Relaxed structures: ThSb2

Biaxial strain was applied to ThSb2 in the (110) plane. Positive strain is tensile. The atoms and the rest of the lattice relaxed, so that the only stress is the imposed one.

ThSb2 (P4/nmm), relaxed in PBEsol:
{"group": "P4/nmm", "origin": 2, "cell": {"a": 4.366, "c": 8.999}, "sites": [["Sb", "2a", 0.25, 0.75, 0], ["Sb", "2c", 0.25, 0.25, 0.3631], ["Th", "2c", 0.25, 0.25, 0.7225]]}

ThSb2 (P4/nmm), -0.75% biaxial strain in the (110) plane, relaxed in PBEsol:
{"group": "Cmme", "cell": {"a": 6.128, "b": 6.2, "c": 8.931}, "sites": [["Sb", "4a", 0.25, 0, 0], ["Sb", "4g", 0, 0.25, 0.6381], ["Th", "4g", 0, 0.25, 0.2779]]}

ThSb2 (P4/nmm), +0.75% biaxial strain in the (110) plane, relaxed in PBEsol:
{"group": "Cmme", "cell": {"a": 6.151, "b": 6.221, "c": 9.066}, "sites": [["Sb", "4a", 0.25, 0, 0], ["Sb", "4g", 0, 0.25, 0.3641], ["Th", "4g", 0, 0.25, 0.723]]}

ThSb2 (P4/nmm), +0.75% biaxial strain in the (110) plane, relaxed in r2SCAN:
{"group": "Cmme", "cell": {"a": 6.212, "b": 6.279, "c": 9.286}, "sites": [["Sb", "4a", 0.25, 0, 0], ["Sb", "4g", 0, 0.25, 0.3672], ["Th", "4g", 0, 0.25, 0.7229]]}

ThSb2 (P4/nmm), +1.5% biaxial strain in the (110) plane, relaxed in PBEsol:
{"group": "Cmme", "cell": {"a": 6.13, "b": 6.267, "c": 9.134}, "sites": [["Sb", "4a", 0.25, 0, 0], ["Sb", "4g", 0, 0.25, 0.365], ["Th", "4g", 0, 0.25, 0.7235]]}

ThSb2 (P4/nmm), +1.5% biaxial strain in the (110) plane, relaxed in r2SCAN:
{"group": "Cmme", "cell": {"a": 6.191, "b": 6.326, "c": 9.356}, "sites": [["Sb", "4a", 0.25, 0, 0], ["Sb", "4g", 0, 0.25, 0.3679], ["Th", "4g", 0, 0.25, 0.7233]]}

ThSb2 (P4/nmm), +1.5% biaxial strain in the (110) plane, other dimensions held, relaxed in PBEsol:
{"group": "Cmme", "cell": {"a": 6.174, "b": 6.267, "c": 9.134}, "sites": [["Sb", "4a", 0.25, 0, 0], ["Sb", "4g", 0, 0.25, 0.3642], ["Th", "4g", 0, 0.25, 0.7232]]}

ThSb2 (P4/nmm), +1.5% biaxial strain in the (110) plane, other dimensions held, relaxed in r2SCAN:
{"group": "Cmme", "cell": {"a": 6.233, "b": 6.326, "c": 9.356}, "sites": [["Sb", "4a", 0.25, 0, 0], ["Sb", "4g", 0, 0.25, 0.3673], ["Th", "4g", 0, 0.25, 0.723]]}
